Relaxed structures: KH2PO3S

Biaxial strain was applied to KH2PO3S in the (010) plane. Positive strain is tensile. The atoms and the rest of the lattice relaxed, so that the only stress is the imposed one.

KH2PO3S (Cm), relaxed in PBEsol (VASP):
{"group": "Cm", "cell": {"a": 6.49, "b": 6.254, "c": 5.907, "beta": 109.35}, "sites": [["H", "4b", 0.0219, 0.181, 0.1895], ["K", "2a", 0.3403, 0.5, 0.611], ["O", "2a", 0.1037, 0, 0.1004], ["O", "4b", 0.4578, 0.198, 0.273], ["P", "2a", 0.3467, 0, 0.112], ["S", "2a", 0.3839, 0, 0.7936]]}

KH2PO3S (Cm), relaxed in optB88-vdW (SIESTA):
{"group": "Cm", "cell": {"a": 6.43, "b": 6.304, "c": 5.844, "beta": 109.81}, "sites": [["H", "4b", 0.0185, 0.1824, 0.1917], ["K", "2a", 0.3442, 0.5, 0.6059], ["O", "2a", 0.096, 0, 0.0914], ["O", "4b", 0.4587, 0.1988, 0.2815], ["P", "2a", 0.3461, 0, 0.11], ["S", "2a", 0.3934, 0, 0.7883]]}

KH2PO3S (Cm), -0.5% biaxial strain in the (010) plane, relaxed in PBEsol (VASP):
{"group": "Cm", "cell": {"a": 6.457, "b": 6.273, "c": 5.877, "beta": 109.34}, "sites": [["H", "4b", 0.0215, 0.1812, 0.1897], ["K", "2a", 0.3406, 0.5, 0.6108], ["O", "2a", 0.1025, 0, 0.1], ["O", "4b", 0.4583, 0.1974, 0.2738], ["P", "2a", 0.3468, 0, 0.1119], ["S", "2a", 0.3846, 0, 0.7923]]}

KH2PO3S (Cm), -0.5% biaxial strain in the (010) plane, relaxed in optB88-vdW (SIESTA):
{"group": "Cm", "cell": {"a": 6.397, "b": 6.324, "c": 5.814, "beta": 109.81}, "sites": [["H", "4b", 0.018, 0.1826, 0.1918], ["K", "2a", 0.3448, 0.5, 0.6052], ["O", "2a", 0.0948, 0, 0.0915], ["O", "4b", 0.4592, 0.1981, 0.2824], ["P", "2a", 0.3462, 0, 0.11], ["S", "2a", 0.394, 0, 0.7871]]}

KH2PO3S (Cm), +0.5% biaxial strain in the (010) plane, relaxed in PBEsol (VASP):
{"group": "Cm", "cell": {"a": 6.522, "b": 6.237, "c": 5.936, "beta": 109.34}, "sites": [["H", "4b", 0.0223, 0.1808, 0.1893], ["K", "2a", 0.3401, 0.5, 0.6111], ["O", "2a", 0.1049, 0, 0.1007], ["O", "4b", 0.4573, 0.1986, 0.2722], ["P", "2a", 0.3466, 0, 0.1121], ["S", "2a", 0.3832, 0, 0.795]]}

KH2PO3S (Cm), +0.5% biaxial strain in the (010) plane, relaxed in optB88-vdW (SIESTA):
{"group": "Cm", "cell": {"a": 6.461, "b": 6.286, "c": 5.872, "beta": 109.81}, "sites": [["H", "4b", 0.019, 0.1822, 0.1916], ["K", "2a", 0.3434, 0.5, 0.6065], ["O", "2a", 0.0972, 0, 0.0914], ["O", "4b", 0.4584, 0.1994, 0.2808], ["P", "2a", 0.3461, 0, 0.11], ["S", "2a", 0.3927, 0, 0.7894]]}

KH2PO3S (Cm), +1% biaxial strain in the (010) plane, relaxed in PBEsol (VASP):
{"group": "Cm", "cell": {"a": 6.555, "b": 6.219, "c": 5.966, "beta": 109.34}, "sites": [["H", "4b", 0.0227, 0.1807, 0.1892], ["K", "2a", 0.3401, 0.5, 0.6111], ["O", "2a", 0.1061, 0, 0.1011], ["O", "4b", 0.4569, 0.1992, 0.2714], ["P", "2a", 0.3465, 0, 0.1123], ["S", "2a", 0.3825, 0, 0.7963]]}

KH2PO3S (Cm), +1% biaxial strain in the (010) plane, relaxed in optB88-vdW (SIESTA):
{"group": "Cm", "cell": {"a": 6.493, "b": 6.266, "c": 5.901, "beta": 109.81}, "sites": [["H", "4b", 0.0194, 0.182, 0.1914], ["K", "2a", 0.343, 0.5, 0.6067], ["O", "2a", 0.0984, 0, 0.0915], ["O", "4b", 0.4579, 0.2, 0.28], ["P", "2a", 0.3461, 0, 0.1101], ["S", "2a", 0.3922, 0, 0.7908]]}

KH2PO3S (Cm), +1% biaxial strain in the (010) plane, other dimensions held, relaxed in PBEsol (VASP):
{"group": "Cm", "cell": {"a": 6.555, "b": 6.255, "c": 5.966, "beta": 109.34}, "sites": [["H", "4b", 0.0227, 0.1819, 0.1891], ["K", "2a", 0.3397, 0.5, 0.612], ["O", "2a", 0.1064, 0, 0.1024], ["O", "4b", 0.4576, 0.1981, 0.2709], ["P", "2a", 0.3464, 0, 0.112], ["S", "2a", 0.3812, 0, 0.7955]]}

KH2PO3S (Cm), +1% biaxial strain in the (010) plane, other dimensions held, relaxed in optB88-vdW (SIESTA):
{"group": "Cm", "cell": {"a": 6.493, "b": 6.304, "c": 5.901, "beta": 109.81}, "sites": [["H", "4b", 0.0193, 0.1833, 0.1914], ["K", "2a", 0.3429, 0.5, 0.6073], ["O", "2a", 0.0987, 0, 0.0929], ["O", "4b", 0.4585, 0.1989, 0.2796], ["P", "2a", 0.3459, 0, 0.1099], ["S", "2a", 0.391, 0, 0.7899]]}
